Relaxed structures: W3MoSe4Te4

One point defect at a time was put into W3MoSe4Te4: Te vacancy (site 2 of 4); W-on-Te antisite (site 4 of 4). The perfect cell has 24 atoms. Its lattice was held, and the atoms relaxed.

W3MoSe4Te4 (Pm), relaxed in r2SCAN+rVV10:
{"group": "Pm", "cell": {"a": 6.096, "b": 3.382, "c": 14.337, "beta": 96.84}, "sites": [["Mo", "1a", 0.0669, 0, 0.5126], ["Se", "1a", 0.1464, 0, 0.9173], ["Se", "1a", 0.8659, 0, 0.1372], ["Se", "1b", 0.2054, 0.5, 0.6354], ["Se", "1b", 0.8001, 0.5, 0.4163], ["Te", "1a", 0.2921, 0, 0.3599], ["Te", "1a", 0.7076, 0, 0.6183], ["Te", "1b", 0.3571, 0.5, 0.1188], ["Te", "1b", 0.6256, 0.5, 0.8599], ["W", "1a", 0.5635, 0, 0.0007], ["W", "1b", 0.4342, 0.5, 0.5003], ["W", "1b", 0.9353, 0.5, 0.0138]]}

W3MoSe4Te4 (Pm), relaxed in rVV10:
{"group": "Pm", "cell": {"a": 6.188, "b": 3.44, "c": 14.244, "beta": 96.99}, "sites": [["Mo", "1a", 0.0681, 0, 0.513], ["Se", "1a", 0.1445, 0, 0.9148], ["Se", "1a", 0.8653, 0, 0.1409], ["Se", "1b", 0.2066, 0.5, 0.6389], ["Se", "1b", 0.8006, 0.5, 0.4138], ["Te", "1a", 0.2918, 0, 0.3565], ["Te", "1a", 0.7092, 0, 0.6207], ["Te", "1b", 0.358, 0.5, 0.1211], ["Te", "1b", 0.624, 0.5, 0.8563], ["W", "1a", 0.5634, 0, 0.0004], ["W", "1b", 0.4343, 0.5, 0.5], ["W", "1b", 0.9343, 0.5, 0.0143]]}

A neutral Te vacancy (site 2 of 4) in W3MoSe4Te4 (Pm), 24-atom cell, spin-polarized, relaxed in r2SCAN+rVV10:
23
Lattice="0 -6.7647 0 6.0847 -3.3823 0.3707 0.8394 3.3823 14.312" pbc="T T T"
W 0.429 -3.382 0.126
W 0.476 -6.765 0.172
Te 4.004 -6.765 1.85
Te 4.069 -3.382 1.891
Se 0.976 -5.051 1.957
Se 0.976 -1.714 1.957
Te 4.574 -5.072 5.468
Te 4.574 -1.693 5.468
Se 1.528 -3.382 6.093
Se 1.526 0 6.089
W 3.829 -6.765 7.423
W 3.825 -3.382 7.43
Mo 6.07 -5.075 7.742
Mo 6.07 -1.69 7.742
Te 2.26 -5.08 9.024
Te 2.26 -1.684 9.024
Se 5.335 -3.382 9.444
Se 5.32 -6.765 9.451
Te 3.073 -3.382 12.414
Se 5.999 -5.094 13.374
Se 5.999 -1.671 13.374
W 3.53 -1.651 14.445
W 3.53 1.651 14.445

A neutral Te vacancy (site 2 of 4) in W3MoSe4Te4 (Pm), 24-atom cell, spin-polarized, relaxed in rVV10:
23
Lattice="0 -6.8803 0 6.1761 -3.4402 0.3764 0.8712 3.4402 14.2172" pbc="T T T"
W 0.461 -3.44 0.125
W 0.483 -6.88 0.168
Te 4.064 -6.88 1.864
Te 4.126 -3.44 1.914
Se 0.997 -5.141 1.991
Se 0.997 -1.74 1.991
Te 4.649 -5.158 5.388
Te 4.649 -1.722 5.388
Se 1.556 -3.44 6.022
Se 1.552 0 6.016
W 3.897 -6.88 7.374
W 3.892 -3.44 7.384
Mo 6.165 -5.163 7.703
Mo 6.165 -1.718 7.703
Te 2.301 -5.17 9.005
Te 2.301 -1.71 9.005
Se 5.406 -6.88 9.445
Se 5.427 -3.44 9.435
Te 3.142 -3.44 12.283
Se 6.115 -5.179 13.257
Se 6.115 -1.702 13.257
W 3.596 -1.672 14.338
W 3.596 1.672 14.338

A neutral W-on-Te antisite (site 4 of 4) in W3MoSe4Te4 (Pm), 24-atom cell, relaxed in r2SCAN+rVV10:
24
Lattice="0 -6.7647 0 6.0847 -3.3823 0.3707 0.8394 3.3823 14.312" pbc="T T T"
W 0.333 -6.602 0.206
W 0.337 -3.215 0.199
W 2.592 -1.526 0.161
Te 3.943 -6.599 1.927
Te 3.937 -3.231 1.925
Se 0.863 -4.907 1.991
Se 0.871 -1.528 1.992
Te 4.879 -5.138 5.4
Te 4.542 -1.901 5.516
Se 1.656 -0.063 6.101
Se 1.521 -3.613 6.368
W 4.118 -6.754 7.358
W 3.837 -3.719 7.476
Mo 6.209 -5.014 7.797
Mo 6.048 -2.069 7.776
W 2.21 -5.584 8.369
Te 2.373 -1.508 9.112
Se 5.546 -6.899 9.414
Se 5.203 -3.564 9.59
Te 2.901 -3.232 12.425
Te 2.933 0.188 12.424
Se 5.894 -4.908 13.432
Se 5.895 -1.529 13.426
W 3.424 -1.527 14.449

A neutral W-on-Te antisite (site 4 of 4) in W3MoSe4Te4 (Pm), 24-atom cell, relaxed in rVV10:
24
Lattice="0 -6.8803 0 6.1761 -3.4402 0.3764 0.8712 3.4402 14.2172" pbc="T T T"
W 0.326 -6.718 0.207
W 0.332 -3.268 0.197
Te 3.983 -6.712 1.95
Te 3.975 -3.29 1.948
Se 0.866 -4.991 2.022
Se 0.878 -1.555 2.025
Te 4.965 -5.223 5.329
Te 4.621 -1.931 5.453
Se 1.697 -0.062 6.026
Se 1.559 -3.667 6.285
W 4.211 -6.863 7.325
W 3.91 -3.787 7.451
Mo 6.167 -2.1 7.74
Mo 6.33 -5.092 7.76
W 2.267 -5.687 8.358
Te 2.436 -1.561 9.078
Se 5.664 -7.012 9.409
Se 5.316 -3.618 9.592
Te 2.944 -3.294 12.29
Te 2.983 0.199 12.283
Se 5.992 -4.993 13.312
Se 5.994 -1.555 13.303
W 3.477 -1.554 14.341
W 3.488 1.888 14.372
